Relaxed structures: Y2O3

Biaxial strain was applied to Y2O3 in the (0001) plane. Positive strain is tensile. The atoms and the rest of the lattice relaxed, so that the only stress is the imposed one.

Y2O3 (R-3c), relaxed in RPBE (GPAW):
{"group": "R-3c", "cell": {"a": 5.831, "c": 15.332}, "sites": [["O", "18e", 0, 0.2942, 0.25], ["Y", "12c", 0, 0, 0.1424]]}

Y2O3 (R-3c), -1.5% biaxial strain in the (0001) plane, relaxed in PBE (VASP):
{"group": "R-3c", "cell": {"a": 5.717, "c": 15.424}, "sites": [["O", "18e", 0, 0.2942, 0.75], ["Y", "12c", 0, 0, 0.1428]]}

Y2O3 (R-3c), -1.5% biaxial strain in the (0001) plane, relaxed in PBEsol (SIESTA):
{"group": "R-3c", "cell": {"a": 5.676, "c": 15.157}, "sites": [["O", "18e", 0, 0.2922, 0.75], ["Y", "12c", 0, 0, 0.1419]]}

Y2O3 (R-3c), -0.75% biaxial strain in the (0001) plane, relaxed in PBE (VASP):
{"group": "R-3c", "cell": {"a": 5.76, "c": 15.304}, "sites": [["O", "18e", 0, 0.2938, 0.75], ["Y", "12c", 0, 0, 0.1424]]}

Y2O3 (R-3c), -0.75% biaxial strain in the (0001) plane, relaxed in PBEsol (SIESTA):
{"group": "R-3c", "cell": {"a": 5.719, "c": 15.028}, "sites": [["O", "18e", 0, 0.2918, 0.75], ["Y", "12c", 0, 0, 0.1414]]}

Y2O3 (R-3c), +0.75% biaxial strain in the (0001) plane, relaxed in PBE (VASP):
{"group": "R-3c", "cell": {"a": 5.847, "c": 15.077}, "sites": [["O", "18e", 0, 0.293, 0.75], ["Y", "12c", 0, 0, 0.1415]]}

Y2O3 (R-3c), +0.75% biaxial strain in the (0001) plane, relaxed in PBEsol (SIESTA):
{"group": "R-3c", "cell": {"a": 5.805, "c": 14.792}, "sites": [["O", "18e", 0, 0.291, 0.25], ["Y", "12c", 0, 0, 0.1404]]}

Y2O3 (R-3c), +1.5% biaxial strain in the (0001) plane, relaxed in PBE (VASP):
{"group": "R-3c", "cell": {"a": 5.891, "c": 14.971}, "sites": [["O", "18e", 0, 0.2926, 0.25], ["Y", "12c", 0, 0, 0.1411]]}

Y2O3 (R-3c), +1.5% biaxial strain in the (0001) plane, relaxed in RPBE (GPAW):
{"group": "R-3c", "cell": {"a": 5.919, "c": 15.128}, "sites": [["O", "18e", 0, 0.2933, 0.25], ["Y", "12c", 0, 0, 0.1417]]}

Y2O3 (R-3c), +1.5% biaxial strain in the (0001) plane, relaxed in PBEsol (SIESTA):
{"group": "R-3c", "cell": {"a": 5.849, "c": 14.679}, "sites": [["O", "18e", 0, 0.2907, 0.25], ["Y", "12c", 0, 0, 0.14]]}

Y2O3 (R-3c), +1.5% biaxial strain in the (0001) plane, other dimensions held, relaxed in PBE (VASP):
{"group": "R-3c", "cell": {"a": 5.891, "c": 15.188}, "sites": [["O", "18e", 0, 0.2932, 0.25], ["Y", "12c", 0, 0, 0.1419]]}

Y2O3 (R-3c), +1.5% biaxial strain in the (0001) plane, other dimensions held, relaxed in PBEsol (SIESTA):
{"group": "R-3c", "cell": {"a": 5.849, "c": 14.91}, "sites": [["O", "18e", 0, 0.2914, 0.25], ["Y", "12c", 0, 0, 0.1409]]}
